Relaxed structures: InSb

A uniaxial stress strained InSb along [111]. Positive strain is tensile. The atoms and the rest of the lattice relaxed, so that the only stress is the imposed one.

InSb (F-43m), -1.2% uniaxial strain along [111], relaxed in PBE (ABINIT):
{"group": "R3m", "cell": {"a": 4.705, "c": 11.356}, "sites": [["In", "3a", 0, 0, 0.0008], ["Sb", "3a", 0, 0, 0.7492]]}

InSb (F-43m), +1.2% uniaxial strain along [111], relaxed in PBE (ABINIT):
{"group": "R3m", "cell": {"a": 4.68, "c": 11.632}, "sites": [["In", "3a", 0, 0, 0.0007], ["Sb", "3a", 0, 0, 0.2493]]}

InSb (F-43m), +2.4% uniaxial strain along [111], relaxed in PBE (ABINIT):
{"group": "R3m", "cell": {"a": 4.67, "c": 11.77}, "sites": [["In", "3a", 0, 0, 0.0013], ["Sb", "3a", 0, 0, 0.2487]]}

InSb (F-43m), +2.4% uniaxial strain along [111], other dimensions held, relaxed in PBE (ABINIT):
{"group": "R3m", "cell": {"a": 4.692, "c": 11.77}, "sites": [["In", "3a", 0, 0, 0.0011], ["Sb", "3a", 0, 0, 0.2489]]}
